Relaxed structures: InCrO3

Biaxial strain was applied to InCrO3 in the (100) plane. Positive strain is tensile. Indices refer to the conventional cell of the ordered crystal (Pna21). The atoms and the rest of the lattice relaxed, so that the only stress is the imposed one.

InCrO3 (Pna21), +0.8% biaxial strain in the (100) plane, spin-polarized, relaxed in PBE (VASP):
{"group": "Pna2_1", "cell": {"a": 5.381, "b": 5.33, "c": 7.68}, "sites": [["Cr", "4a", 0.0127, 0.9996, 0.6036], ["In", "4a", 0.0453, 0.5087, 0.8683], ["O", "4a", 0.0623, 0.8843, 0.3487], ["O", "4a", 0.1572, 0.327, 0.1516], ["O", "4a", 0.2232, 0.2963, 0.5278]]}

InCrO3 (Pna21), +1.6% biaxial strain in the (100) plane, spin-polarized, relaxed in PBE (VASP):
{"group": "Pna2_1", "cell": {"a": 5.349, "b": 5.372, "c": 7.741}, "sites": [["Cr", "4a", 0.0135, 0.9996, 0.6038], ["In", "4a", 0.0422, 0.5073, 0.8695], ["O", "4a", 0.0624, 0.8849, 0.3485], ["O", "4a", 0.1541, 0.328, 0.151], ["O", "4a", 0.225, 0.2947, 0.5272]]}

InCrO3 (Pna21), +2.4% biaxial strain in the (100) plane, spin-polarized, relaxed in PBE (VASP):
{"group": "Pna2_1", "cell": {"a": 5.316, "b": 5.414, "c": 7.802}, "sites": [["Cr", "4a", 0.0142, 0.9997, 0.604], ["In", "4a", 0.0394, 0.5062, 0.8705], ["O", "4a", 0.0624, 0.8854, 0.3483], ["O", "4a", 0.1515, 0.3288, 0.1505], ["O", "4a", 0.2265, 0.2932, 0.5268]]}

InCrO3 (Pna21), +2.4% biaxial strain in the (100) plane, other dimensions held, spin-polarized, relaxed in PBE (VASP):
{"group": "Pna2_1", "cell": {"a": 5.415, "b": 5.414, "c": 7.802}, "sites": [["Cr", "4a", 0.0151, 0.9996, 0.6037], ["In", "4a", 0.0401, 0.5065, 0.8718], ["O", "4a", 0.0653, 0.8851, 0.3483], ["O", "4a", 0.1505, 0.3293, 0.15], ["O", "4a", 0.2284, 0.294, 0.5261]]}
